Relaxed structures: ZrCo3B2

In ZrCo3B2, one Zr atom in 6 (site 1 of 2) was replaced by Ti or Y. All runs used one cell of 36 atoms, in which the atoms and the lattice relaxed.

ZrCo3B2 (R-3m), relaxed in r2SCAN+rVV10+SOC:
{"group": "R-3m", "cell": {"a": 8.325, "c": 8.98}, "sites": [["B", "18f", 0, 0.3747, 0], ["Co", "9d", 0, 0.5, 0.5], ["Co", "18h", 0.0014, 0.5007, 0.1942], ["Zr", "3a", 0, 0, 0], ["Zr", "6c", 0, 0, 0.3298]]}

Ti substituting for Zr (site 1 of 2) in ZrCo3B2 (R-3m), 1 in 6, relaxed in r2SCAN:
{"group": "R-3m", "cell": {"a": 8.327, "c": 17.867}, "sites": [["B", "18f", 0, 0.3775, 0], ["B", "18g", 0, 0.3771, 0.5], ["Co", "18h", 0.0005, 0.5002, 0.7489], ["Co", "18h", 0.0037, 0.5018, 0.9022], ["Co", "18h", 0.0042, 0.5021, 0.5985], ["Ti", "3a", 0, 0, 0], ["Zr", "3b", 0, 0, 0.5], ["Zr", "6c", 0, 0, 0.162], ["Zr", "6c", 0, 0, 0.3343]]}

Ti substituting for Zr (site 1 of 2) in ZrCo3B2 (R-3m), 1 in 6, relaxed in PBEsol:
{"group": "R-3m", "cell": {"a": 8.305, "c": 17.766}, "sites": [["B", "18f", 0, 0.378, 0], ["B", "18g", 0, 0.3776, 0.5], ["Co", "18h", 0.0008, 0.5004, 0.749], ["Co", "18h", 0.0031, 0.5015, 0.902], ["Co", "18h", 0.0041, 0.5021, 0.5987], ["Ti", "3a", 0, 0, 0], ["Zr", "3b", 0, 0, 0.5], ["Zr", "6c", 0, 0, 0.1623], ["Zr", "6c", 0, 0, 0.334]]}

Ti substituting for Zr (site 1 of 2) in ZrCo3B2 (R-3m), 1 in 6, relaxed in r2SCAN+rVV10+SOC:
{"group": "R-3m", "cell": {"a": 8.309, "c": 17.832}, "sites": [["B", "18f", 0, 0.3776, 0], ["B", "18g", 0, 0.3771, 0.5], ["Co", "18h", 0.0005, 0.5002, 0.7489], ["Co", "18h", 0.0036, 0.5018, 0.9022], ["Co", "18h", 0.0043, 0.5021, 0.5986], ["Ti", "3a", 0, 0, 0], ["Zr", "3b", 0, 0, 0.5], ["Zr", "6c", 0, 0, 0.1621], ["Zr", "6c", 0, 0, 0.3343]]}

Y substituting for Zr (site 1 of 2) in ZrCo3B2 (R-3m), 1 in 6, relaxed in r2SCAN:
{"group": "R-3m", "cell": {"a": 8.366, "c": 18.068}, "sites": [["B", "18f", 0, 0.3724, 0], ["B", "18g", 0, 0.3724, 0.5], ["Co", "18h", 0.0003, 0.5002, 0.9036], ["Co", "18h", 0.0029, 0.5014, 0.2486], ["Co", "18h", 0.0065, 0.5033, 0.4042], ["Y", "3a", 0, 0, 0], ["Zr", "3b", 0, 0, 0.5], ["Zr", "6c", 0, 0, 0.1658], ["Zr", "6c", 0, 0, 0.3354]]}

Y substituting for Zr (site 1 of 2) in ZrCo3B2 (R-3m), 1 in 6, relaxed in PBEsol:
{"group": "R-3m", "cell": {"a": 8.336, "c": 17.981}, "sites": [["B", "18f", 0, 0.3736, 0], ["B", "18g", 0, 0.3737, 0.5], ["Co", "18h", 0.0003, 0.5001, 0.9032], ["Co", "18h", 0.0028, 0.5014, 0.2487], ["Co", "18h", 0.006, 0.503, 0.4037], ["Y", "3a", 0, 0, 0], ["Zr", "3b", 0, 0, 0.5], ["Zr", "6c", 0, 0, 0.1661], ["Zr", "6c", 0, 0, 0.3353]]}

Y substituting for Zr (site 1 of 2) in ZrCo3B2 (R-3m), 1 in 6, relaxed in r2SCAN+rVV10+SOC:
{"group": "R-3m", "cell": {"a": 8.348, "c": 18.03}, "sites": [["B", "18f", 0, 0.3726, 0], ["B", "18g", 0, 0.3727, 0.5], ["Co", "18h", 0.0003, 0.5001, 0.9034], ["Co", "18h", 0.0029, 0.5014, 0.2486], ["Co", "18h", 0.0064, 0.5032, 0.404], ["Y", "3a", 0, 0, 0], ["Zr", "3b", 0, 0, 0.5], ["Zr", "6c", 0, 0, 0.1657], ["Zr", "6c", 0, 0, 0.3354]]}
